Relaxed structures: Mg2Zn3S5

A uniaxial stress strained Mg2Zn3S5 along [010]. Positive strain is tensile. Indices refer to the conventional cell of the ordered crystal (Imm2). On the cubic axes of the simpler crystal in which Mg and Zn aren't told apart, [010] is of the type <110>. The atoms and the rest of the lattice relaxed, so that the only stress is the imposed one.

Mg2Zn3S5 (Imm2), relaxed in HSE06 (VASP):
{"group": "Imm2", "cell": {"a": 3.894, "b": 19.555, "c": 5.511}, "sites": [["Mg", "4d", 0, 0.3022, 0.0018], ["S", "2a", 0, 0, 0.742], ["S", "4d", 0, 0.1969, 0.7635], ["S", "4d", 0, 0.4035, 0.7418], ["Zn", "2b", 0, 0.5, 0.9967], ["Zn", "4d", 0, 0.0965, 0.9986]]}

Mg2Zn3S5 (Imm2), relaxed in PBEsol (VASP):
{"group": "Imm2", "cell": {"a": 3.861, "b": 19.44, "c": 5.461}, "sites": [["Mg", "4d", 0, 0.1972, 0.999], ["S", "2b", 0, 0.5, 0.2597], ["S", "4d", 0, 0.0954, 0.2604], ["S", "4d", 0, 0.3041, 0.2326], ["Zn", "2a", 0, 0, 0.0032], ["Zn", "4d", 0, 0.4045, 0.0016]]}

Mg2Zn3S5 (Imm2), -1% uniaxial strain along [010], relaxed in HSE06 (VASP):
{"group": "Imm2", "cell": {"a": 3.893, "b": 19.36, "c": 5.547}, "sites": [["Mg", "4d", 0, 0.3022, 0.0029], ["S", "2a", 0, 0, 0.7412], ["S", "4d", 0, 0.197, 0.7625], ["S", "4d", 0, 0.4034, 0.7409], ["Zn", "2b", 0, 0.5, 0.9974], ["Zn", "4d", 0, 0.0965, 0.9994]]}

Mg2Zn3S5 (Imm2), -1% uniaxial strain along [010], relaxed in PBEsol (VASP):
{"group": "Imm2", "cell": {"a": 3.86, "b": 19.245, "c": 5.498}, "sites": [["Mg", "4d", 0, 0.3028, 0.9976], ["S", "2a", 0, 0, 0.2606], ["S", "4d", 0, 0.196, 0.2336], ["S", "4d", 0, 0.4045, 0.2613], ["Zn", "2b", 0, 0.5, 0.0027], ["Zn", "4d", 0, 0.0955, 0.0008]]}

Mg2Zn3S5 (Imm2), -1% uniaxial strain along [010], relaxed in r2SCAN (VASP):
{"group": "Imm2", "cell": {"a": 3.878, "b": 19.294, "c": 5.517}, "sites": [["Mg", "4d", 0, 0.1975, 0.9972], ["S", "2b", 0, 0.5, 0.2595], ["S", "4d", 0, 0.0961, 0.2601], ["S", "4d", 0, 0.3034, 0.236], ["Zn", "2a", 0, 0, 0.0024], ["Zn", "4d", 0, 0.4039, 0.0008]]}

Mg2Zn3S5 (Imm2), -0.5% uniaxial strain along [010], relaxed in HSE06 (VASP):
{"group": "Imm2", "cell": {"a": 3.893, "b": 19.457, "c": 5.529}, "sites": [["Mg", "4d", 0, 0.3022, 0.0024], ["S", "2a", 0, 0, 0.7416], ["S", "4d", 0, 0.197, 0.763], ["S", "4d", 0, 0.4035, 0.7413], ["Zn", "2b", 0, 0.5, 0.997], ["Zn", "4d", 0, 0.0965, 0.999]]}

Mg2Zn3S5 (Imm2), -0.5% uniaxial strain along [010], relaxed in PBEsol (VASP):
{"group": "Imm2", "cell": {"a": 3.86, "b": 19.343, "c": 5.48}, "sites": [["Mg", "4d", 0, 0.3028, 0.0017], ["S", "2a", 0, 0, 0.7399], ["S", "4d", 0, 0.196, 0.7669], ["S", "4d", 0, 0.4046, 0.7391], ["Zn", "2b", 0, 0.5, 0.9971], ["Zn", "4d", 0, 0.0955, 0.9988]]}

Mg2Zn3S5 (Imm2), -0.5% uniaxial strain along [010], relaxed in r2SCAN (VASP):
{"group": "Imm2", "cell": {"a": 3.879, "b": 19.391, "c": 5.498}, "sites": [["Mg", "4d", 0, 0.1975, 0.0023], ["S", "2b", 0, 0.5, 0.7406], ["S", "4d", 0, 0.0961, 0.7404], ["S", "4d", 0, 0.3035, 0.7647], ["Zn", "2a", 0, 0, 0.997], ["Zn", "4d", 0, 0.404, 0.9988]]}

Mg2Zn3S5 (Imm2), +0.5% uniaxial strain along [010], relaxed in HSE06 (VASP):
{"group": "Imm2", "cell": {"a": 3.894, "b": 19.653, "c": 5.492}, "sites": [["Mg", "4d", 0, 0.1978, 0.0011], ["S", "2b", 0, 0.5, 0.7425], ["S", "4d", 0, 0.0964, 0.7422], ["S", "4d", 0, 0.3031, 0.7639], ["Zn", "2a", 0, 0, 0.9965], ["Zn", "4d", 0, 0.4035, 0.9983]]}

Mg2Zn3S5 (Imm2), +0.5% uniaxial strain along [010], relaxed in PBEsol (VASP):
{"group": "Imm2", "cell": {"a": 3.862, "b": 19.537, "c": 5.441}, "sites": [["Mg", "4d", 0, 0.1972, 0.0004], ["S", "2b", 0, 0.5, 0.7407], ["S", "4d", 0, 0.0953, 0.7401], ["S", "4d", 0, 0.3041, 0.7679], ["Zn", "2a", 0, 0, 0.9966], ["Zn", "4d", 0, 0.4045, 0.998]]}

Mg2Zn3S5 (Imm2), +0.5% uniaxial strain along [010], relaxed in r2SCAN (VASP):
{"group": "Imm2", "cell": {"a": 3.881, "b": 19.586, "c": 5.46}, "sites": [["Mg", "4d", 0, 0.1976, 0.0014], ["S", "2b", 0, 0.5, 0.741], ["S", "4d", 0, 0.096, 0.7412], ["S", "4d", 0, 0.3036, 0.7658], ["Zn", "2a", 0, 0, 0.9958], ["Zn", "4d", 0, 0.4042, 0.9981]]}

Mg2Zn3S5 (Imm2), +1% uniaxial strain along [010], relaxed in HSE06 (VASP):
{"group": "Imm2", "cell": {"a": 3.895, "b": 19.751, "c": 5.473}, "sites": [["Mg", "4d", 0, 0.3022, 0.0005], ["S", "2a", 0, 0, 0.7428], ["S", "4d", 0, 0.1969, 0.7644], ["S", "4d", 0, 0.4036, 0.7426], ["Zn", "2b", 0, 0.5, 0.9962], ["Zn", "4d", 0, 0.0965, 0.9979]]}

Mg2Zn3S5 (Imm2), +1% uniaxial strain along [010], relaxed in PBEsol (VASP):
{"group": "Imm2", "cell": {"a": 3.862, "b": 19.634, "c": 5.421}, "sites": [["Mg", "4d", 0, 0.1972, 0.0003], ["S", "2b", 0, 0.5, 0.2589], ["S", "4d", 0, 0.0952, 0.2594], ["S", "4d", 0, 0.3042, 0.2316], ["Zn", "2a", 0, 0, 0.0037], ["Zn", "4d", 0, 0.4045, 0.0024]]}

Mg2Zn3S5 (Imm2), +1% uniaxial strain along [010], relaxed in r2SCAN (VASP):
{"group": "Imm2", "cell": {"a": 3.88, "b": 19.683, "c": 5.443}, "sites": [["Mg", "4d", 0, 0.3024, 0.999], ["S", "2a", 0, 0, 0.2586], ["S", "4d", 0, 0.1964, 0.2334], ["S", "4d", 0, 0.404, 0.2583], ["Zn", "2b", 0, 0.5, 0.0048], ["Zn", "4d", 0, 0.0958, 0.0025]]}

Mg2Zn3S5 (Imm2), +1% uniaxial strain along [010], other dimensions held, relaxed in HSE06 (VASP):
{"group": "Imm2", "cell": {"a": 3.894, "b": 19.751, "c": 5.511}, "sites": [["Mg", "4d", 0, 0.3022, 0.9992], ["S", "2a", 0, 0, 0.2572], ["S", "4d", 0, 0.1969, 0.2355], ["S", "4d", 0, 0.4036, 0.2574], ["Zn", "2b", 0, 0.5, 0.0041], ["Zn", "4d", 0, 0.0965, 0.0022]]}

Mg2Zn3S5 (Imm2), +1% uniaxial strain along [010], other dimensions held, relaxed in PBEsol (VASP):
{"group": "Imm2", "cell": {"a": 3.861, "b": 19.634, "c": 5.461}, "sites": [["Mg", "4d", 0, 0.1972, 0], ["S", "2b", 0, 0.5, 0.7411], ["S", "4d", 0, 0.0953, 0.7405], ["S", "4d", 0, 0.3041, 0.7684], ["Zn", "2a", 0, 0, 0.996], ["Zn", "4d", 0, 0.4045, 0.9976]]}

Mg2Zn3S5 (Imm2), +1% uniaxial strain along [010], other dimensions held, relaxed in r2SCAN (VASP):
{"group": "Imm2", "cell": {"a": 3.88, "b": 19.683, "c": 5.48}, "sites": [["Mg", "4d", 0, 0.1976, 0.999], ["S", "2b", 0, 0.5, 0.2585], ["S", "4d", 0, 0.0959, 0.2584], ["S", "4d", 0, 0.3037, 0.2337], ["Zn", "2a", 0, 0, 0.0046], ["Zn", "4d", 0, 0.4042, 0.0023]]}
